Crystal record: PbAl2SnO6 (P4/mmm)

This crystal was built from PbTi2SnO6 (P4/mmm; itself made from PbTiO3 by substitution) by replacing Ti by Ru, then replacing Ru by Al.

How was it computed?
We optimised the atoms and lattice with plane-wave PBE, keeping the symmetry. For comparison we relaxed it with the machine-learned potential PET-OMat-S and r2SCAN.

Computing times, on virtual CPUs of a shared Intel Xeon (Granite Rapids) server
Method | k-points | One run
PBE | 7×7×4 | 34 s on 1 CPU
r2SCAN | 7×7×4 | 16 s on 1 CPU
PET-OMat-S | n/a | under 1 s on 1 CPU
One run is the wall time to compute the 10-atom cell from scratch, at fixed geometry with those k-points, plus any analysis of its bands, orbitals and charges, which differs between methods.

A machine-learned potential finds that this structure, once disturbed, distorts and gains at least 211 meV per atom. The density of states is a broadened average over interpolated bands, and can be 20% or more from the value at the Fermi level itself.

Where are the atoms?
Tetragonal, P4/mmm (No. 123), with a = 3.796 Å, c = 7.470 Å
O 4i (0, 1/2, 0.223), 1c (1/2, 1/2, 0), 1d (1/2, 1/2, 1/2)
Al 2h (1/2, 1/2, 0.244)
Sn 1a (0, 0, 0)
Pb 1b (0, 0, 1/2)

What is known of its stability?
At 0 K, PBE finds it unstable, with imaginary vibration at the zone centre (down to 191i cm⁻¹).

What does the calculation predict?
Formation energy (eV/atom): PBE gives −1.807, r2SCAN gives −2.032
Volume per atom (Å³): PBE gives 10.76, PET-OMat-S gives 10.78, r2SCAN gives 10.35
Bulk modulus (GPa): PBE gives 164
Density of states at E_F (states/eV per atom): PBE gives 0.22, r2SCAN gives 0.12
Shear modulus (GPa): PBE gives 25
Highest phonon at Γ (cm⁻¹): PBE gives 797, PET-OMat-S gives 809

It has no band gap in PBE, and the states at the Fermi level are mainly O p.